Relaxed structures: ZrCoNiZn

In ZrCoNiZn, a fraction x of the Zr atoms was replaced by Hf. Every composition used one cell of 16 atoms with 4 of these sites, and the atoms and the lattice relaxed.

ZrCoNiZn (F-43m), relaxed in r2SCAN+rVV10:
{"group": "F-43m", "cell": {"a": 5.998}, "sites": [["Co", "4c", 0.25, 0.25, 0.25], ["Ni", "4d", 0.25, 0.25, 0.75], ["Zn", "4b", 0, 0, 0.5], ["Zr", "4a", 0, 0, 0]]}

HfZr3Co4Ni4Zn4 (P-43m), relaxed in PBEsol:
{"group": "P-43m", "cell": {"a": 5.978}, "sites": [["Co", "4e", 0.249, 0.249, 0.249], ["Hf", "1a", 0, 0, 0], ["Ni", "4e", 0.2489, 0.2489, 0.7511], ["Zn", "1b", 0.5, 0.5, 0.5], ["Zn", "3d", 0, 0, 0.5], ["Zr", "3c", 0, 0.5, 0.5]]}

HfZr3Co4Ni4Zn4 (P-43m), relaxed in r2SCAN+rVV10:
{"group": "P-43m", "cell": {"a": 5.988}, "sites": [["Co", "4e", 0.2488, 0.2488, 0.2488], ["Hf", "1a", 0, 0, 0], ["Ni", "4e", 0.2487, 0.2487, 0.7513], ["Zn", "1b", 0.5, 0.5, 0.5], ["Zn", "3d", 0, 0, 0.5], ["Zr", "3c", 0, 0.5, 0.5]]}

HfZrCo2Ni2Zn2 (P-4m2), relaxed in r2SCAN:
{"group": "P-4m2", "cell": {"a": 4.243, "c": 5.998}, "sites": [["Co", "2g", 0, 0.5, 0.7523], ["Hf", "1a", 0, 0, 0], ["Ni", "2g", 0, 0.5, 0.2475], ["Zn", "1b", 0.5, 0.5, 0], ["Zn", "1d", 0, 0, 0.5], ["Zr", "1c", 0.5, 0.5, 0.5]]}

HfZrCo2Ni2Zn2 (P-4m2), relaxed in PBEsol:
{"group": "P-4m2", "cell": {"a": 4.222, "c": 5.97}, "sites": [["Co", "2g", 0, 0.5, 0.7518], ["Hf", "1a", 0, 0, 0], ["Ni", "2g", 0, 0.5, 0.248], ["Zn", "1b", 0.5, 0.5, 0], ["Zn", "1d", 0, 0, 0.5], ["Zr", "1c", 0.5, 0.5, 0.5]]}

HfZrCo2Ni2Zn2 (P-4m2), relaxed in r2SCAN+rVV10:
{"group": "P-4m2", "cell": {"a": 4.228, "c": 5.976}, "sites": [["Co", "2g", 0, 0.5, 0.7523], ["Hf", "1a", 0, 0, 0], ["Ni", "2g", 0, 0.5, 0.2475], ["Zn", "1b", 0.5, 0.5, 0], ["Zn", "1d", 0, 0, 0.5], ["Zr", "1c", 0.5, 0.5, 0.5]]}

Hf3ZrCo4Ni4Zn4 (P-43m), relaxed in PBEsol:
{"group": "P-43m", "cell": {"a": 5.964}, "sites": [["Co", "4e", 0.2492, 0.2492, 0.7508], ["Hf", "3d", 0, 0, 0.5], ["Ni", "4e", 0.249, 0.249, 0.249], ["Zn", "1a", 0, 0, 0], ["Zn", "3c", 0, 0.5, 0.5], ["Zr", "1b", 0.5, 0.5, 0.5]]}

Hf3ZrCo4Ni4Zn4 (P-43m), relaxed in r2SCAN+rVV10:
{"group": "P-43m", "cell": {"a": 5.969}, "sites": [["Co", "4e", 0.2489, 0.2489, 0.7511], ["Hf", "3d", 0, 0, 0.5], ["Ni", "4e", 0.2488, 0.2488, 0.2488], ["Zn", "1a", 0, 0, 0], ["Zn", "3c", 0, 0.5, 0.5], ["Zr", "1b", 0.5, 0.5, 0.5]]}

HfCoNiZn (F-43m), relaxed in r2SCAN:
{"group": "F-43m", "cell": {"a": 5.981}, "sites": [["Co", "4c", 0.25, 0.25, 0.25], ["Hf", "4a", 0, 0, 0], ["Ni", "4d", 0.25, 0.25, 0.75], ["Zn", "4b", 0, 0, 0.5]]}

HfCoNiZn (F-43m), relaxed in PBEsol:
{"group": "F-43m", "cell": {"a": 5.956}, "sites": [["Co", "4c", 0.25, 0.25, 0.25], ["Hf", "4a", 0, 0, 0], ["Ni", "4d", 0.25, 0.25, 0.75], ["Zn", "4b", 0, 0, 0.5]]}

HfCoNiZn (F-43m), relaxed in r2SCAN+rVV10:
{"group": "F-43m", "cell": {"a": 5.959}, "sites": [["Co", "4c", 0.25, 0.25, 0.25], ["Hf", "4a", 0, 0, 0], ["Ni", "4d", 0.25, 0.25, 0.75], ["Zn", "4b", 0, 0, 0.5]]}
